Relaxed structures: SiO2

The amount of Ga in SiO2 was varied, by putting it in place of one Si atom in cells of 27 and 18 atoms. In each cell the atoms and the lattice relaxed.

Ga substituting for Si in SiO2 (P3221), 11.1% Ga, spin-polarized, relaxed in PBEsol (VASP):
27
Lattice="2.58 -4.323 -5.4722 -5.0481 0.0584 -5.4677 2.5087 4.317 -5.4996" pbc="T T T"
Si -1.263 2.055 -12.832
O -1.937 0.752 -12.139
O 1.526 -1.157 -11.664
Si 2.441 -0.024 -10.955
O -0.97 -3.143 -10.446
O 1.477 1.128 -10.342
O 3.325 -0.656 -9.744
O -1.695 -0.349 -9.719
Si 1.337 2.298 -9.224
Ga -1.134 -1.948 -9.09
O -2.268 2.588 -8.478
O 2.773 2.56 -8.508
O 0.488 -1.695 -8.333
O 0.254 1.853 -8.104
O -2.332 -2.67 -7.929
O 2.92 -2.514 -7.846
Si -1.181 2.067 -7.386
Si 1.448 -2.296 -7.187
O -1.636 0.648 -6.738
O 0.933 -3.711 -6.576
O -3.56 -1.109 -6.204
O 1.479 -1.22 -5.957
Si -2.593 0.035 -5.57
Si 2.327 0.059 -5.4
O 1.3 1.156 -4.774
O -1.642 -0.64 -4.436
Si 1.29 2.292 -3.605

Ga substituting for Si in SiO2 (P3221), 11.1% Ga, spin-polarized, relaxed in LAK (VASP):
27
Lattice="2.5644 -4.2588 -5.4232 -4.9939 0.0751 -5.4214 2.483 4.2688 -5.468" pbc="T T T"
Si -1.251 2.026 -12.731
O 1.514 -1.154 -11.55
Si 2.414 -0.006 -10.873
O -0.949 -3.059 -10.389
O 1.469 1.165 -10.295
O 3.293 -0.594 -9.648
O -1.689 -0.275 -9.636
Si 1.343 2.308 -9.16
Ga -1.121 -1.876 -9.003
O 2.779 2.551 -8.461
O -2.219 2.578 -8.433
O 0.526 -1.637 -8.253
O 0.28 1.848 -8.039
O -2.29 -2.646 -7.827
O 2.926 -2.47 -7.775
Si -1.155 2.038 -7.34
Si 1.467 -2.28 -7.117
O -1.627 0.622 -6.718
O 3.036 0.662 -6.66
O 0.925 -3.687 -6.547
O -3.521 -1.12 -6.114
O 1.461 -1.231 -5.876
Si -2.564 0.043 -5.53
Si 2.28 0.076 -5.362
O 1.263 1.182 -4.767
O -1.62 -0.583 -4.377
Si 1.284 2.292 -3.586

Ga substituting for Si in SiO2 (P3221), 16.7% Ga, spin-polarized, relaxed in PBEsol (VASP):
18
Lattice="5.0162 -0.0286 -0.0077 -2.5329 4.3298 0.0077 -0.0173 0.01 11.0951" pbc="T T T"
O 1.289 1.145 0.461
O 0.725 3.904 1.182
Ga 1.34 2.327 1.849
O 3.013 2.583 2.517
O 0.342 1.692 3.237
Si -1.155 2.019 3.771
O 3.227 0.625 4.379
O -1.122 3.123 4.978
Si -0.178 4.302 5.583
O 1.421 1.088 6.285
O 0.816 3.646 6.691
Si 1.292 2.265 7.397
O 2.726 2.542 8.102
O 0.209 1.788 8.508
Si 3.792 2.01 9.211
O 3.242 0.603 9.816
O -1.095 3.12 10.415
Si 2.303 0.022 11.023

Ga substituting for Si in SiO2 (P3221), 16.7% Ga, spin-polarized, relaxed in LAK (VASP):
18
Lattice="4.9515 -0.0265 -0.0076 -2.4987 4.2749 0.0076 -0.0169 0.0097 11.0367" pbc="T T T"
O 1.242 1.146 0.426
O 0.696 3.9 1.171
Ga 1.335 2.319 1.839
O 3.024 2.556 2.507
O 0.366 1.652 3.253
Si -1.128 1.971 3.775
O 3.169 0.586 4.344
O -1.117 3.053 4.986
Si -0.198 4.25 5.564
O 1.379 1.111 6.225
O 0.787 3.637 6.692
Si 1.289 2.259 7.358
O 2.734 2.513 8.024
O 0.25 1.763 8.491
Si 3.757 1.967 9.152
O 3.18 0.572 9.73
O -1.099 3.05 10.371
Si 2.249 0.021 10.94
